Relaxed structures from a DFT study of interstitial Zn in Pb2ZrTiO6 (R3m)

They can include metastable forms and reference structures, such as a clean host or a free molecule. Learned potentials proposed many of the starting structures, and made any amorphous part.

A periodic cell (O36Pb12Ti6ZnZr6, charge +2), relaxed in r2SCAN:
61
Lattice="5.7339 -6.621 -4.7477 -2.867 8.2762 -4.7477 5.7339 6.621 4.7477" pbc="T T T"
O 4.22 2.392 -7.586
Zn 1.334 4.078 -6.389
Ti 2.932 1.585 -6.248
O 4.247 0.778 -5.253
O 2.782 3.253 -5.265
O 7.105 5.705 -5.292
O 1.352 5.771 -5.263
O 4.3 5.773 -5.285
O 5.613 -1.71 -5.206
Pb 5.718 3.479 -4.861
Pb 3.05 -1.662 -4.836
Zr 5.76 0.068 -3.882
Zr 2.841 4.943 -3.912
Zr 8.563 5.031 -3.864
Pb 6.234 -3.018 -2.855
O 4.177 -0.867 -2.854
O 4.286 4.018 -2.874
O 7 4.104 -2.86
O 4.191 8.974 -2.878
O 7.182 -0.924 -2.826
O 5.601 1.742 -2.805
O 2.771 6.674 -2.842
O 8.49 6.737 -2.825
O 1.505 9.029 -2.812
O 7.155 9.063 -2.819
O 1.301 4.102 -2.747
Pb 8.707 1.672 -2.483
Pb 3.072 1.755 -2.544
Pb 0.141 6.59 -2.495
Pb 5.805 6.727 -2.438
Ti 2.833 -1.575 -1.494
Ti 8.684 -1.644 -1.52
Ti 0.041 3.313 -1.488
Ti 5.756 3.322 -1.53
Ti 2.833 8.262 -1.526
O 8.55 -0.031 -0.563
O 4.204 2.542 -0.561
O 9.954 2.468 -0.553
O 5.576 4.964 -0.552
O 1.41 7.419 -0.556
O 2.826 0 -0.527
O 7.076 2.477 -0.526
O 7.156 7.391 -0.528
O 4.277 7.48 -0.502
O 2.924 9.906 -0.52
O 4.247 12.449 -0.511
O 1.289 2.456 -0.401
Pb 3.11 4.966 -0.196
Pb 5.81 -0.105 -0.108
Pb 0.083 0.129 -0.045
Pb 5.33 9.712 0.11
Zr 8.525 1.615 0.75
Zr 2.944 1.607 0.861
Zr 5.814 6.559 0.875
O 2.786 3.392 1.881
O 7.208 5.625 1.934
O 4.201 5.712 1.896
O 5.595 8.322 1.934
O 4.27 10.659 1.933
O 8.538 3.303 1.963
Pb 5.89 3.319 2.301

A periodic cell (O36Pb12Ti6ZnZr6), relaxed in r2SCAN:
61
Lattice="5.7339 -6.621 -4.7477 -2.867 8.2762 -4.7477 5.7339 6.621 4.7477" pbc="T T T"
O 4.285 2.403 -7.591
O 4.334 -1.955 -7.098
Ti 2.909 1.587 -6.296
Zn 1.065 3.847 -6.083
O 4.312 0.694 -5.363
O 2.89 3.233 -5.261
O 4.382 5.739 -5.276
O 1.46 5.827 -5.291
O 7.189 5.785 -5.296
Pb 3.097 -1.642 -5.027
O 5.705 -1.847 -4.909
Pb 5.697 3.474 -4.862
Zr 5.779 0.056 -3.901
Zr 2.821 4.927 -3.887
Zr 8.601 4.991 -3.872
O 8.555 6.806 -2.958
O 1.529 8.938 -2.973
O 5.704 1.787 -2.892
O 4.369 4.081 -2.892
O 3.019 6.688 -2.901
O 4.229 9.064 -2.893
O 7.186 -0.9 -2.758
O 4.157 -0.717 -2.805
O 0.175 1.666 -2.759
O 7.112 4.088 -2.831
O 7.232 9.12 -2.826
Pb 6.158 -3.082 -2.747
O 1.336 4.201 -2.657
Pb 8.596 1.702 -2.556
Pb -0.095 6.624 -2.638
Pb 2.949 1.638 -2.534
Pb 5.653 6.748 -2.488
Ti 2.894 -1.607 -1.562
Ti 2.766 8.275 -1.621
Ti 8.689 -1.63 -1.49
Ti 5.725 3.328 -1.534
Ti 0.072 3.37 -1.441
O 9.961 2.447 -0.681
O 2.654 9.921 -0.721
O 2.749 -0.003 -0.576
O 4.25 2.471 -0.623
O 5.577 4.962 -0.56
O 1.468 7.323 -0.597
O 7.257 7.323 -0.563
O 8.594 -0.058 -0.476
O 7.103 2.499 -0.538
O 4.305 7.515 -0.522
O 4.325 12.35 -0.523
O 1.343 2.457 -0.41
Pb 5.847 -0.093 -0.145
Pb 0.069 0.098 -0.12
Pb 3.031 5.057 -0.132
Pb 5.041 9.675 0.251
Zr 2.927 1.638 0.826
Zr 8.581 1.674 0.756
Zr 5.845 6.583 0.867
O 8.684 3.348 1.948
O 2.853 3.392 1.878
O 4.198 5.786 1.88
O 7.167 5.597 1.968
Pb 5.884 3.346 2.276

A periodic cell (O36Pb12Ti6ZnZr6), relaxed in r2SCAN:
61
Lattice="5.7339 -6.621 -4.7477 -2.867 8.2762 -4.7477 5.7339 6.621 4.7477" pbc="T T T"
O 4.24 2.484 -7.555
O 3.067 -0.06 -7.491
O 1.474 3.128 -6.963
Ti 2.812 1.739 -6.299
O 1.439 5.687 -5.368
O 5.656 -1.686 -5.265
O 4.375 0.867 -5.324
O 4.34 5.735 -5.295
O 7.167 5.931 -5.154
O 3.115 3.204 -5.034
Pb 5.565 3.321 -4.868
Zr 5.729 0.026 -3.924
Zr 8.615 4.851 -3.913
Zr 2.795 4.987 -3.943
Zn 7.318 7.441 -3.848
O 4.191 -0.889 -2.866
O 7.203 -0.935 -2.881
O 2.992 6.729 -2.894
O 5.651 1.753 -2.849
O 1.346 4.053 -2.843
O 4.324 4.12 -2.762
O 7.089 4.075 -2.786
O 1.485 8.982 -2.797
O 4.242 9.145 -2.822
Pb 5.788 -3.264 -2.594
Pb 3.072 1.911 -2.586
Pb -0.237 6.818 -2.586
Pb 8.787 1.573 -2.503
Pb 5.328 6.372 -2.416
Ti 2.93 -1.651 -1.556
Ti 8.592 -1.671 -1.568
Ti 0.005 3.426 -1.582
Ti 5.865 3.26 -1.486
Ti 2.794 8.289 -1.511
Pb 0.44 0.363 -0.724
O 8.421 0.006 -0.627
O 4.304 7.407 -0.557
O 2.83 -0.101 -0.458
O 4.358 2.407 -0.53
O 7.167 2.428 -0.49
O 1.458 2.481 -0.526
O 10.08 2.455 -0.467
O 1.513 7.363 -0.504
O 7.233 7.483 -0.488
O 2.86 9.866 -0.511
O 4.399 12.231 -0.545
O 5.762 4.894 -0.446
Pb 5.736 9.987 -0.306
Pb 8.688 4.914 -0.172
Pb 5.906 0.112 -0.097
Pb 2.877 5.038 -0.042
Zr 5.799 6.64 0.784
Zr 8.777 1.558 0.906
Zr 2.948 1.696 0.868
O 8.447 3.471 1.781
O 2.933 3.41 1.924
O 4.161 5.837 1.881
O 5.66 8.261 2.035
O 4.332 10.613 1.983
O 7.127 5.743 2.051
Pb 6.042 3.346 2.154

A periodic cell (O36Pb12Ti6ZnZr6), relaxed in r2SCAN:
61
Lattice="5.7339 -6.621 -4.7477 -2.867 8.2762 -4.7477 5.7339 6.621 4.7477" pbc="T T T"
O 4.296 2.254 -7.653
Ti 2.813 1.619 -6.304
O 4.429 0.895 -5.253
O 3.077 3.338 -5.335
O 1.503 5.785 -5.27
O 5.691 -1.731 -5.217
O 7.145 5.791 -5.191
O 4.321 5.891 -5.17
Pb 3.082 -1.681 -5.035
O 1.601 0.878 -5.043
O -1.327 5.968 -5.044
Pb 5.435 3.106 -4.845
Zr 5.809 -0.077 -3.857
Zr 2.782 4.898 -3.864
Zr 8.59 4.982 -3.836
O 4.409 4.05 -2.956
O 4.137 -0.836 -2.888
O 5.702 1.704 -2.781
O 1.357 3.981 -2.788
O 4.279 8.947 -2.828
O 7.177 -0.982 -2.72
O 7.134 4.094 -2.706
Pb 5.572 6.433 -2.668
O 2.96 6.608 -2.742
O 1.483 8.994 -2.692
O 7.265 9.072 -2.689
O 8.601 6.612 -2.613
Pb 2.928 1.445 -2.544
Pb 8.797 1.663 -2.49
Pb -0.095 6.771 -2.498
Pb 5.918 -3.286 -2.438
O 1.458 -0.414 -2.303
Zn 1.847 10.827 -1.812
Ti 5.744 3.269 -1.605
Ti 8.61 -1.618 -1.462
Ti 0.046 3.287 -1.49
Ti 2.947 -1.646 -1.4
Ti 2.922 8.161 -1.442
O 5.436 5.073 -0.77
O 8.631 0.033 -0.526
O 1.341 2.32 -0.486
O 9.951 2.547 -0.492
O 4.261 2.62 -0.475
O 4.38 7.504 -0.476
O 3.2 -0.006 -0.423
O 7.053 2.529 -0.385
O 1.559 7.343 -0.428
O 2.951 9.856 -0.41
Pb 0.154 -0.037 -0.296
Pb 3.056 4.936 -0.125
Pb 5.533 9.866 -0.071
Pb 5.857 -0.013 -0.027
Zr 2.899 1.635 0.817
Zr 5.832 6.604 0.832
Zr 8.67 1.61 0.944
Pb 6.319 3.841 1.484
O 4.175 5.745 1.873
O 5.512 8.35 1.941
O 4.357 10.712 1.958
O 2.791 3.278 2.07
O 8.548 3.378 2.06

A periodic cell (O78Pb26Ti13ZnZr13, charge +2), relaxed in r2SCAN:
131
Lattice="11.4679 -3.3105 4.7477 8.6009 1.6552 -9.4954 2.867 8.2762 9.4954" pbc="T T T"
O 9.995 2.436 -7.62
Ti 8.64 1.641 -6.258
O 7.204 0.827 -5.323
O 10.065 0.827 -5.313
O 12.939 0.867 -5.301
O 15.826 0.863 -5.306
O 8.622 3.319 -5.333
Pb 11.594 3.294 -4.803
Zr 11.529 0.018 -3.861
Zr 17.262 0.009 -3.86
Zr 8.706 4.917 -3.895
O 13.012 -0.909 -2.88
O 15.719 -0.892 -2.898
O 18.764 -0.89 -2.874
O 5.71 1.789 -2.894
O 11.474 1.763 -2.871
O 17.221 1.757 -2.857
O 7.13 4.071 -2.882
O 10.178 4.083 -2.863
O 12.867 4.085 -2.876
Pb 8.735 1.627 -2.453
Pb 14.444 1.713 -2.522
Pb 11.621 6.636 -2.447
Ti 14.384 -1.667 -1.535
Ti 5.833 3.253 -1.514
Ti 11.501 3.343 -1.509
Ti 17.246 3.329 -1.511
O 2.867 0.007 -0.562
O 8.654 0.015 -0.554
O 14.371 -0.025 -0.599
O 4.366 2.428 -0.574
O 7.2 2.457 -0.566
O 10.071 2.485 -0.571
O 12.916 2.475 -0.598
O 15.765 2.488 -0.613
O 11.487 4.979 -0.574
O 12.948 7.444 -0.568
O 10.095 7.471 -0.555
O 18.61 2.482 -0.501
O 17.179 4.955 -0.517
Pb 11.452 -0.002 -0.067
Pb 5.839 0.064 -0.051
Pb 17.293 0.085 -0.053
Pb 14.485 4.983 -0.057
Pb 0.08 0.002 -0.031
Pb 8.667 5.041 -0.049
Zr 14.281 1.612 0.727
Zr 2.94 1.621 0.873
Zr 8.666 1.698 0.884
Zr 11.537 6.623 0.873
O 12.82 0.766 1.835
O 11.484 -1.55 1.902
O 4.418 0.772 1.902
O 7.119 0.812 1.869
O 10.137 0.776 1.905
O 15.816 0.802 1.886
O 14.35 3.342 1.889
O 2.815 3.402 1.894
O 8.583 3.44 1.871
O 20.078 3.407 1.856
Pb 17.794 3.641 1.908
O 13.017 5.691 1.876
O 18.734 5.732 1.861
O 7.274 5.768 1.851
O 9.981 5.763 1.867
O 15.702 5.783 1.864
O 11.535 8.373 1.878
Pb 8.67 -1.588 2.305
Pb 14.435 -1.578 2.309
Pb 5.851 3.347 2.287
Pb 11.582 3.361 2.31
Pb 8.643 8.275 2.294
Pb 14.405 8.355 2.309
Zn 15.707 2.431 3.064
Ti 11.487 0.004 3.225
Ti 8.641 4.986 3.23
Ti 14.337 5.056 3.246
Ti 5.797 0.021 3.253
Ti 20.196 5.024 3.275
O 10.076 -0.804 4.192
O 12.969 -0.756 4.19
O 17.194 1.627 4.174
O 5.784 1.679 4.178
O 11.568 1.67 4.194
O 4.297 4.126 4.211
O 10.035 4.124 4.17
O 15.751 4.12 4.175
O 7.171 4.181 4.159
O 12.891 4.202 4.178
O 18.706 4.161 4.154
O 8.626 6.63 4.178
O 14.37 6.645 4.184
O 20.125 6.657 4.165
Pb 8.628 1.656 4.707
Pb 17.288 6.613 4.691
Pb 5.84 6.657 4.692
Pb 11.513 6.69 4.714
Pb 14.001 1.5 4.863
Zr 5.787 3.334 5.621
Zr 17.214 3.3 5.592
Zr 11.439 3.379 5.625
Zr 8.645 8.307 5.611
O 7.282 2.425 6.614
O 12.954 2.447 6.638
O 9.96 2.452 6.646
O 5.759 5.068 6.638
O 11.459 5.095 6.647
O 17.209 5.057 6.583
O 4.425 7.382 6.631
O 7.13 7.398 6.624
O 10.149 7.439 6.629
O 12.849 7.42 6.63
O 15.707 2.449 6.689
Pb 14.436 4.999 7.026
Pb 11.542 -0.013 7.076
Pb 8.638 5.037 7.056
Ti 14.425 1.676 8.014
Ti 5.774 6.646 7.988
Ti 11.509 6.636 8.003
O 12.893 0.865 8.923
O 18.649 5.749 8.898
O 7.2 5.802 8.924
O 10.04 5.839 8.92
O 12.919 5.79 8.942
O 15.797 5.771 8.906
O 14.284 3.313 8.953
Pb 11.732 3.344 9.343
Zr 14.418 4.993 10.387
Zr 8.633 5.053 10.36
O 12.857 4.087 11.355
O 8.653 6.751 11.402

A periodic cell (O78Pb26Ti13ZnZr13), relaxed in r2SCAN:
131
Lattice="11.4679 -3.3105 4.7477 8.6009 1.6552 -9.4954 2.867 8.2762 9.4954" pbc="T T T"
O 9.979 2.464 -7.62
Ti 8.619 1.646 -6.239
O 7.19 0.818 -5.328
O 10.071 0.829 -5.329
O 12.921 0.841 -5.323
O 15.802 0.853 -5.322
O 8.623 3.284 -5.284
Pb 11.526 3.284 -4.805
Zr 11.497 -0.016 -3.884
Zr 17.232 -0.005 -3.867
Zr 8.664 4.957 -3.89
O 18.754 -0.882 -2.872
O 13.033 -0.84 -2.873
O 15.704 -0.848 -2.87
O 5.742 1.785 -2.903
O 11.467 1.752 -2.905
O 17.253 1.763 -2.894
O 7.103 4.085 -2.9
O 10.159 4.099 -2.866
O 12.838 4.096 -2.875
Pb 8.697 1.601 -2.487
Pb 14.36 1.592 -2.501
Pb 11.585 6.606 -2.45
Ti 14.318 -1.68 -1.51
Ti 5.819 3.257 -1.527
Ti 11.477 3.332 -1.515
Ti 17.197 3.327 -1.503
O 8.605 -0.016 -0.591
O 14.334 -0.021 -0.579
O 4.394 2.385 -0.58
O 10.078 2.427 -0.589
O 15.769 2.441 -0.621
O 7.217 2.464 -0.598
O 12.911 2.455 -0.623
O 11.488 4.954 -0.56
O 12.944 7.43 -0.555
O 10.084 7.46 -0.551
O 2.868 0.01 -0.518
O 18.613 2.46 -0.539
O 17.171 4.943 -0.529
Pb 5.746 0.048 -0.061
Pb 11.446 0.01 -0.101
Pb 17.252 0.072 -0.059
Pb 0.058 0.01 -0.008
Pb 14.413 5.01 -0.043
Pb 8.591 5.075 -0.048
Zr 14.28 1.656 0.765
Zr 2.917 1.669 0.893
Zr 8.6 1.691 0.854
Zr 11.5 6.624 0.881
O 10.056 0.658 1.792
O 12.762 0.81 1.807
O 15.659 5.803 1.846
O 11.51 -1.543 1.882
O 4.393 0.755 1.887
O 7.075 0.824 1.865
O 15.807 0.773 1.876
O 8.685 3.405 1.898
O 14.394 3.368 1.878
O 20.051 3.387 1.922
O 7.232 5.727 1.856
O 12.99 5.698 1.892
O 9.949 5.785 1.875
O 11.542 8.381 1.866
O 2.976 3.391 1.971
O 18.65 5.727 1.97
Pb 17.653 3.563 2.09
Pb 8.59 -1.653 2.288
Pb 14.35 -1.533 2.326
Pb 5.686 3.335 2.316
Pb 11.437 3.389 2.295
Pb 8.556 8.274 2.293
Pb 14.364 8.326 2.297
Ti 11.38 0.012 3.144
Ti 5.765 0.01 3.243
Ti 14.337 5.002 3.239
Ti 8.6 4.972 3.252
Ti 20.169 5.002 3.256
Zn 15.417 2.171 3.361
O 11.214 1.706 4.011
O 10.032 -0.85 4.146
O 15.815 4.143 4.131
O 12.908 -0.701 4.205
O 17.241 1.629 4.164
O 5.735 1.664 4.18
O 4.331 4.123 4.214
O 7.176 4.143 4.176
O 18.709 4.111 4.202
O 10.049 4.214 4.209
O 12.913 4.16 4.209
O 8.607 6.638 4.173
O 14.365 6.616 4.181
O 20.066 6.624 4.205
Pb 8.633 1.651 4.684
Pb 5.715 6.637 4.718
Pb 11.415 6.609 4.688
Pb 17.272 6.595 4.695
Pb 13.637 1.469 4.988
Zr 5.774 3.31 5.64
Zr 11.473 3.314 5.649
Zr 17.15 3.293 5.618
Zr 8.593 8.308 5.603
O 7.303 2.459 6.633
O 5.699 5.077 6.627
O 11.395 5.141 6.567
O 17.27 5.071 6.585
O 10.109 7.439 6.627
O 12.831 7.415 6.638
O 10.013 2.412 6.666
O 7.129 7.385 6.652
O 4.439 7.477 6.704
O 15.641 2.548 6.753
Pb 11.412 -0.01 7.049
Pb 14.265 4.947 6.985
Pb 8.597 5.068 7.034
O 12.924 3.02 7.189
Ti 11.472 6.624 7.97
Ti 5.747 6.676 8.005
Ti 14.397 1.73 8.088
O 12.884 0.869 8.919
O 12.889 5.702 8.913
O 7.194 5.803 8.918
O 10.046 5.77 8.91
O 15.786 5.761 8.928
O 18.638 5.781 8.907
O 14.504 3.194 9.247
Pb 11.628 3.351 9.238
Zr 8.624 5.004 10.363
Zr 14.373 4.975 10.405
O 12.816 4.131 11.406
O 8.653 6.738 11.374

A periodic cell (O36Pb12Ti6ZnZr6, charge +2), relaxed in r2SCAN:
61
Lattice="5.7339 -6.621 -4.7477 -2.867 8.2762 -4.7477 5.7339 6.621 4.7477" pbc="T T T"
O 4.298 2.408 -7.529
Ti 2.895 1.68 -6.28
O 4.273 0.86 -5.262
O 2.894 3.335 -5.286
O 7.289 5.932 -5.337
O 5.633 -1.638 -5.21
O 4.446 5.818 -5.17
O 1.487 5.879 -5.238
Pb 3.192 -1.738 -5.047
Pb 5.732 3.293 -4.799
Zn 0.025 5.027 -4.021
Zr 2.938 4.981 -3.889
Zr 8.57 4.956 -3.92
Zr 5.836 -0.039 -3.831
O 3.041 -3.163 -2.855
O 8.483 6.771 -2.863
O 1.511 9.065 -2.874
O 4.233 -0.762 -2.807
O 5.646 1.785 -2.834
O 4.344 4.098 -2.799
O 1.341 4.191 -2.808
O 7.005 4.213 -2.846
O 2.912 6.767 -2.816
O 7.247 9.234 -2.777
O 7.267 -0.858 -2.741
O 4.321 9.17 -2.695
Pb 8.911 1.579 -2.616
Pb 5.808 6.41 -2.581
Pb 5.529 -3.414 -2.532
Pb 3.081 1.674 -2.545
Pb 0.011 7.075 -2.313
Ti 2.837 -1.572 -1.667
Ti 2.89 8.278 -1.551
Ti 8.573 -1.649 -1.519
Ti 0.078 3.307 -1.533
Ti 5.768 3.295 -1.485
Pb 5.738 9.446 -0.766
O 3.004 0.055 -0.557
O 5.621 5.024 -0.56
O 7.106 7.555 -0.563
O 2.767 9.989 -0.571
O 8.773 0.041 -0.538
O 4.301 2.545 -0.522
O 1.427 2.566 -0.499
O 7.136 2.564 -0.488
O 10.013 2.604 -0.547
O 1.408 7.532 -0.521
O 4.273 7.583 -0.455
O 4.41 12.464 -0.452
Pb 5.503 -0.1 -0.159
Pb 3.049 4.949 -0.125
Zr 8.558 1.682 0.734
Zr 2.81 1.711 0.809
Zr 5.816 6.608 0.873
O 4.208 5.863 1.85
O 3.03 3.435 1.913
O 7.219 5.759 2.009
O 5.649 8.362 1.981
O 4.333 10.806 1.953
Pb 5.584 3.222 2.232
Pb 5.61 6.482 4.585

A periodic cell (O36Pb12Ti6ZnZr6), relaxed in r2SCAN:
61
Lattice="5.7339 -6.621 -4.7477 -2.867 8.2762 -4.7477 5.7339 6.621 4.7477" pbc="T T T"
O 4.264 2.48 -7.631
Ti 2.86 1.692 -6.256
O 1.347 5.553 -5.505
O 5.639 -1.591 -5.356
O 4.317 0.947 -5.288
O 2.985 3.39 -5.341
O 7.245 5.957 -5.311
O 4.447 5.896 -5.08
Pb 5.617 3.341 -4.919
Pb -0.05 3.551 -4.945
Pb 2.363 7.818 -4.537
Zr 5.748 -0.036 -3.984
Zr 2.82 5.017 -3.89
Zr 8.527 5.073 -3.906
O 4.173 -0.839 -2.926
O 4.321 3.965 -2.916
O 1.29 4.15 -2.875
O 6.993 4.235 -2.867
O 7.278 9.224 -2.88
O 5.687 1.729 -2.846
Pb 9.022 1.889 -2.761
O 8.653 6.802 -2.845
O 1.499 9.097 -2.774
O 7.225 -0.761 -2.748
O 4.29 8.975 -2.706
Pb 5.567 -3.465 -2.59
Pb 5.584 6.683 -2.642
Pb 3.148 1.679 -2.494
Pb -0.104 6.725 -2.537
O 3.299 6.405 -2.318
Ti 2.808 -1.65 -1.636
Ti 5.695 3.494 -1.555
Ti 8.562 -1.631 -1.544
Ti 0.094 3.329 -1.501
Zn 6.697 0.789 -1.367
Ti 2.878 8.379 -1.423
O 8.698 0.114 -0.592
O 7.137 2.639 -0.566
O 5.593 5.109 -0.62
O 1.42 7.438 -0.573
O 4.352 12.355 -0.56
O 2.967 -0.039 -0.542
O 1.414 2.544 -0.487
O 4.265 2.626 -0.55
O 10.036 2.64 -0.498
O 7.189 7.584 -0.506
O 2.786 9.952 -0.46
Pb 3.011 5.206 -0.262
Pb 8.751 4.82 -0.212
O 4.201 7.642 -0.203
Zr 8.48 1.646 0.831
Zr 5.825 6.724 0.832
Zr 2.883 1.775 0.873
O 8.59 3.437 1.775
O 4.304 5.697 1.858
O 7.17 5.686 1.934
O 4.297 10.695 1.852
O 2.875 3.395 2.069
O 5.668 8.349 2.06
Pb 5.603 3.58 2.209
Pb 5.657 6.736 4.642

A periodic cell (O78Pb26Ti13ZnZr13), relaxed in r2SCAN:
131
Lattice="11.4679 -3.3105 4.7477 8.6009 1.6552 -9.4954 2.867 8.2762 9.4954" pbc="T T T"
O 9.954 2.453 -7.611
Ti 8.608 1.664 -6.238
O 7.163 0.811 -5.338
O 12.925 0.82 -5.297
O 10.022 0.863 -5.259
O 8.556 3.324 -5.319
O 15.789 1.058 -5.001
Pb 11.572 3.309 -4.843
Zr 11.57 -0.055 -3.9
Zr 8.602 4.983 -3.858
Zr 17.247 0.032 -3.833
O 18.728 -0.962 -2.882
O 5.713 1.704 -2.868
O 11.453 1.722 -2.867
O 10.117 4.021 -2.891
O 7.074 4.11 -2.872
O 12.816 4.067 -2.88
O 13 -0.893 -2.805
O 15.722 -0.871 -2.835
O 17.321 1.759 -2.766
Pb 9.071 1.791 -2.644
Pb 11.404 6.633 -2.457
Pb 14.435 1.615 -2.424
Ti 14.338 -1.65 -1.504
Ti 11.545 3.335 -1.477
Ti 17.241 3.312 -1.463
Ti 5.719 3.436 -1.499
Zn 6.683 0.713 -1.368
O 8.617 0.027 -0.614
O 14.356 0.021 -0.553
O 7.17 2.547 -0.56
O 10.087 2.479 -0.574
O 15.803 2.489 -0.552
O 4.249 2.604 -0.568
O 11.471 4.992 -0.593
O 12.869 7.455 -0.58
O 2.958 -0.064 -0.517
O 12.934 2.504 -0.548
O 18.703 2.581 -0.506
O 17.256 4.973 -0.526
O 10.048 7.524 -0.524
Pb 17.237 -0.053 -0.029
Pb 11.512 0.042 -0.026
Pb 8.573 4.91 -0.036
Pb 14.367 5.001 -0.049
Pb 5.208 -0.487 0.255
Zr 8.546 1.59 0.875
Zr 2.884 1.696 0.886
Zr 14.36 1.668 0.893
Zr 11.454 6.602 0.888
Zr 17.2 6.667 0.92
O 18.704 5.579 1.838
O 7.238 5.68 1.845
O 11.481 -1.508 1.863
O 12.839 0.816 1.902
O 15.873 0.759 1.871
O 10.153 0.855 1.871
O 2.796 3.439 1.868
O 8.624 3.37 1.854
O 14.403 3.42 1.904
O 20.201 3.383 1.943
O 9.943 5.722 1.87
O 13.036 5.774 1.85
O 15.715 5.765 1.902
O 11.548 8.352 1.9
O 7.129 0.681 1.991
O 4.381 0.876 1.98
Pb 8.581 -1.709 2.275
Pb 14.458 -1.689 2.325
Pb 11.347 3.182 2.284
Pb 5.727 3.31 2.292
Pb 17.177 3.448 2.288
Pb 14.231 8.23 2.285
Pb 8.592 8.362 2.265
O 17.675 8.012 2.481
Ti 8.602 4.949 3.229
Ti 20.08 4.971 3.247
Ti 5.839 -0.01 3.346
Ti 11.489 -0.034 3.256
Ti 14.31 4.94 3.253
O 4.299 4.102 4.138
O 8.583 6.602 4.148
O 12.889 -0.872 4.185
O 10.045 -0.822 4.202
O 11.476 1.649 4.205
O 5.712 1.671 4.222
O 17.2 1.701 4.186
O 7.158 4.121 4.165
O 10.016 4.105 4.166
O 12.899 4.16 4.194
O 15.77 4.158 4.199
O 18.629 4.171 4.198
O 14.291 6.627 4.17
O 19.95 6.667 4.176
Pb 17.347 6.671 4.537
Pb 5.655 6.619 4.649
Pb 8.633 1.642 4.729
Pb 14.354 1.667 4.705
Pb 11.539 6.671 4.709
Zr 8.558 8.192 5.535
Zr 5.75 3.295 5.611
Zr 11.483 3.327 5.616
Zr 17.211 3.359 5.647
O 5.607 5.076 6.546
O 15.688 2.418 6.617
O 11.454 5.103 6.615
O 7.036 7.372 6.574
O 12.839 7.404 6.596
O 7.273 2.467 6.654
O 9.966 2.489 6.661
O 12.984 2.476 6.661
O 17.238 5.019 6.75
O 4.353 7.428 6.655
O 10.101 7.447 6.658
Pb 11.533 0.033 7.069
Pb 8.628 4.865 7.06
Pb 14.379 4.994 7.07
Ti 5.673 6.532 7.902
Ti 14.334 1.677 8
Ti 11.487 6.596 7.983
O 7.073 5.562 8.781
O 12.926 0.817 8.941
O 12.928 5.81 8.907
O 18.672 5.84 8.945
O 14.389 3.314 8.956
O 10.079 5.763 8.973
O 15.786 5.796 8.962
Pb 11.392 3.294 9.439
Pb 2.92 8.259 9.472
Zr 14.323 5 10.39
O 12.786 4.161 11.405

A periodic cell (O78Pb26Ti13ZnZr13), relaxed in r2SCAN:
131
Lattice="11.4679 -3.3105 4.7477 8.6009 1.6552 -9.4954 2.867 8.2762 9.4954" pbc="T T T"
O 9.93 2.474 -7.67
Ti 8.561 1.674 -6.256
O 9.964 0.772 -5.284
O 7.11 0.917 -5.317
O 8.627 3.316 -5.331
O 12.997 0.999 -5.131
Pb 11.562 3.259 -4.978
Zr 11.445 0.006 -3.891
Zr 17.221 -0.003 -3.852
Zr 8.639 4.932 -3.872
O 12.976 -0.872 -2.876
O 15.684 -0.911 -2.893
O 5.707 1.759 -2.875
O 17.174 1.767 -2.857
O 12.849 3.96 -2.935
O 7.075 4.068 -2.912
O 18.71 -0.906 -2.85
O 11.378 1.687 -2.798
O 10.096 4.108 -2.771
Pb 8.618 1.632 -2.47
Pb 14.274 1.691 -2.461
Pb 11.445 6.599 -2.507
Ti 14.319 -1.641 -1.526
Ti 5.735 3.302 -1.511
Ti 11.455 3.281 -1.536
Ti 17.213 3.278 -1.487
O 2.596 0.055 -0.777
O 8.658 0.003 -0.578
O 14.357 -0.028 -0.556
O 12.91 2.431 -0.593
O 7.227 2.474 -0.616
O 11.568 4.951 -0.6
O 9.953 7.361 -0.572
O 12.781 7.525 -0.647
O 4.422 2.418 -0.459
O 10.075 2.479 -0.485
O 15.768 2.514 -0.524
O 18.627 2.491 -0.545
O 17.244 4.998 -0.546
Pb 5.826 0.06 -0.254
Pb 11.448 0.065 -0.067
Pb 8.58 4.922 -0.057
Pb 17.217 0.005 -0.029
Pb 14.375 4.945 -0.026
Zr 2.909 1.691 0.824
Zr 11.413 6.597 0.77
Zr 14.331 1.638 0.878
Zr 8.592 1.656 0.888
Zr 17.23 6.6 0.897
Pb 14.939 8.833 1.446
O 6.981 0.776 1.773
O 12.768 0.783 1.845
O 2.719 3.441 1.843
O 9.991 5.637 1.819
O 11.548 -1.614 1.895
O 10.051 0.684 1.911
O 15.84 0.798 1.94
O 8.552 3.379 1.933
O 14.252 3.397 1.862
O 19.997 3.397 1.857
O 15.744 5.611 1.885
O 12.933 5.734 1.906
O 7.321 5.823 1.895
O 18.76 5.775 1.862
O 11.441 8.299 1.926
Pb 14.108 -1.672 2.2
Pb 8.624 -1.638 2.326
Pb 5.679 3.218 2.269
Pb 17.266 3.263 2.274
Pb 11.487 3.439 2.285
Pb 8.62 8.282 2.29
O 4.325 1.273 2.401
Zn 13.284 7.545 2.83
Ti 8.575 4.957 3.243
Ti 20.047 4.972 3.243
Ti 11.454 0.031 3.252
Ti 5.783 0.058 3.331
Ti 14.396 4.883 3.259
O 10.094 -0.895 4.202
O 7.274 -0.783 4.16
O 12.956 -0.753 4.152
O 11.458 1.636 4.215
O 17.288 1.63 4.183
O 4.27 4.02 4.158
O 15.746 4.023 4.188
O 12.918 4.08 4.184
O 10.065 4.181 4.181
O 18.58 4.17 4.153
O 14.358 6.521 4.248
O 20.06 6.611 4.179
O 8.744 6.653 4.159
O 6.08 1.686 4.28
O 7.198 4.262 4.272
Pb 5.703 6.641 4.615
Pb 11.526 -3.292 4.659
Pb 8.56 1.651 4.722
Pb 14.275 1.683 4.691
Pb 17.204 6.622 4.698
Pb 11.247 6.527 4.768
Zr 5.747 3.308 5.633
Zr 11.461 3.289 5.62
Zr 17.218 3.274 5.626
Zr 8.551 8.293 5.615
O 4.401 7.392 6.463
O 15.706 2.369 6.625
O 12.988 2.478 6.637
O 5.618 5.051 6.637
O 11.32 5.063 6.635
O 17.115 5.052 6.581
O 7.085 7.332 6.598
O 10.139 7.481 6.605
O 7.275 2.512 6.696
O 9.945 2.471 6.666
O 12.861 7.31 6.662
Pb 11.585 -0.023 7.022
Pb 14.383 5.054 6.978
Pb 8.671 4.858 7.053
Ti 5.651 6.609 7.859
Ti 14.35 1.655 7.975
Ti 11.481 6.625 8.001
O 12.88 0.853 8.931
O 14.375 3.276 8.912
O 12.839 5.732 8.938
O 18.586 5.714 8.894
O 15.732 5.803 8.877
O 9.957 5.893 8.94
O 7.028 5.859 9.032
Pb 11.448 3.217 9.428
Zr 14.274 4.947 10.316
O 12.853 4.015 11.393
O 8.57 6.688 11.511
